Crystal record: Sr4GeSeCl2 (P2/m)

This crystal was built from Sr4GeSeI2 (P2/m) by replacing I by Cl.

How was it computed?
We optimised the atoms and lattice with plane-wave r2SCAN in VASP, keeping the symmetry. We then ran the hybrid HSE06 (VASP) on the result. For comparison we relaxed it with PBEsol (GPAW).

Computing times, on virtual CPUs of a shared Intel Xeon server
Method | k-points | One run
r2SCAN (VASP) | 4×6×4 | not given
PBEsol (GPAW) | 4×6×4 | 6.1 min on 2 CPUs
PBE0 (VASP) | 2×3×2 | not given
HSE06 (VASP) | 2×3×2 | not given
One run is the wall time to compute the 8-atom cell from scratch, at fixed geometry with those k-points, plus any analysis of its bands, orbitals and charges, which differs between methods.

Optical values are for the mean permittivity over polarisations, from direct transitions, broadened by 0.1 eV or more, and lack excitons, local fields and phonons. They have a k-mesh of their own (6×10×6), which can leave them a few per cent off. For HSE06 they come from the transitions of r2SCAN, all moved by the difference between the direct gaps, which can jump by a few tenths of an eV where that gap changes its k-point or its bands. The onset of absorption is not the band gap. In tests on known crystals, it was typically 23% too low in PBEsol and 8% too low in r2SCAN, but 9% too high with the hybrid HSE06.

Where are the atoms?
{"space_group": "P2/m (No. 10)", "abc_angstrom": [7.581, 4.552, 7.834], "angles": [90, 110.16, 90], "sites": [["Ge", "1a", 0, 0, 0], ["Se", "1f", 0, 0.5, 0.5], ["Sr", "2m", 0.2273, 0, 0.7544], ["Sr", "2n", 0.2265, 0.5, 0.2317], ["Cl", "1e", 0.5, 0.5, 0], ["Cl", "1g", 0.5, 0, 0.5]]}

What does the calculation predict?
Band gap (eV): r2SCAN gives 0.20, HSE06 gives 0.46, PBEsol gives 0.00
Formation energy (eV/atom): r2SCAN gives −1.847, PBEsol gives −1.628
Volume per atom (Å³): r2SCAN gives 31.72, PBEsol gives 30.30
Onset of strong absorption (10 per μm), in eV: r2SCAN gives 1.43, HSE06 gives 1.57
Reflectance at 589 nm (%): r2SCAN gives 21.8, HSE06 gives 22.7, PBEsol gives 24.9
Refractive index at 589 nm: r2SCAN gives 2.46, HSE06 gives 2.52, PBEsol gives 2.56

The r2SCAN gap is so narrow that the bands may be crossed or inverted. PBE0 typically makes a semiconductor's gap 0.5 eV too wide. The hybrid PBE0 in the program VASP disagrees on the band gap, giving 1.11 eV.

What is known of its stability?
At 0 K, PBEsol finds no imaginary vibration at the zone centre.